Relaxed structures: Sm2NiAlO6

In Sm2NiAlO6 at 4.5 GPa, every Sm atom was replaced by Y, Gd or Lu. Each began in the structure of Sm2NiAlO6, and the atoms and the lattice relaxed at 4.5 GPa within its symmetry.

Y2NiAlO6 (P4/mmm), at 4.5 GPa, spin-polarized, relaxed in PBE (VASP):
{"group": "P4/mmm", "cell": {"a": 3.715, "c": 7.358}, "sites": [["Al", "1d", 0.5, 0.5, 0.5], ["Ni", "1c", 0.5, 0.5, 0], ["O", "2e", 0, 0.5, 0.5], ["O", "2f", 0, 0.5, 0], ["O", "2h", 0.5, 0.5, 0.25], ["Y", "2g", 0, 0, 0.2458]]}

Gd2NiAlO6 (P4/mmm), at 4.5 GPa, spin-polarized, relaxed in PBE (VASP):
{"group": "P4/mmm", "cell": {"a": 3.738, "c": 7.403}, "sites": [["Al", "1d", 0.5, 0.5, 0.5], ["Gd", "2g", 0, 0, 0.2459], ["Ni", "1c", 0.5, 0.5, 0], ["O", "2e", 0, 0.5, 0.5], ["O", "2f", 0, 0.5, 0], ["O", "2h", 0.5, 0.5, 0.25]]}

Lu2NiAlO6 (P4/mmm), at 4.5 GPa, spin-polarized, relaxed in PBE (VASP):
{"group": "P4/mmm", "cell": {"a": 3.681, "c": 7.288}, "sites": [["Al", "1d", 0.5, 0.5, 0.5], ["Lu", "2g", 0, 0, 0.2456], ["Ni", "1c", 0.5, 0.5, 0], ["O", "2e", 0, 0.5, 0.5], ["O", "2f", 0, 0.5, 0], ["O", "2h", 0.5, 0.5, 0.25]]}
